Relaxed structures: Ba2ScSbO6

The Sb and Sc atoms of Ba2ScSbO6 were arranged in different patterns on the sites that they share. All patterns used one cell of 20 atoms with 4 of these sites, and the atoms and the lattice relaxed.

Ba2ScSbO6 (P4/mmm), P4/mmm order with 67% unlike pairs, relaxed in PBE:
{"group": "P4/mmm", "cell": {"a": 5.867, "c": 4.163}, "sites": [["Ba", "2e", 0, 0.5, 0.5], ["O", "1b", 0, 0, 0.5], ["O", "1d", 0.5, 0.5, 0.5], ["O", "4j", 0.2601, 0.2601, 0], ["Sb", "1c", 0.5, 0.5, 0], ["Sc", "1a", 0, 0, 0]]}

Ba2ScSbO6 (P4/mmm), P4/mmm order with 33% unlike pairs, relaxed in PBE:
{"group": "P4/mmm", "cell": {"a": 4.156, "c": 8.329}, "sites": [["Ba", "2h", 0.5, 0.5, 0.231], ["O", "2e", 0, 0.5, 0.5], ["O", "2f", 0, 0.5, 0], ["O", "2g", 0, 0, 0.2661], ["Sb", "1b", 0, 0, 0.5], ["Sc", "1a", 0, 0, 0]]}
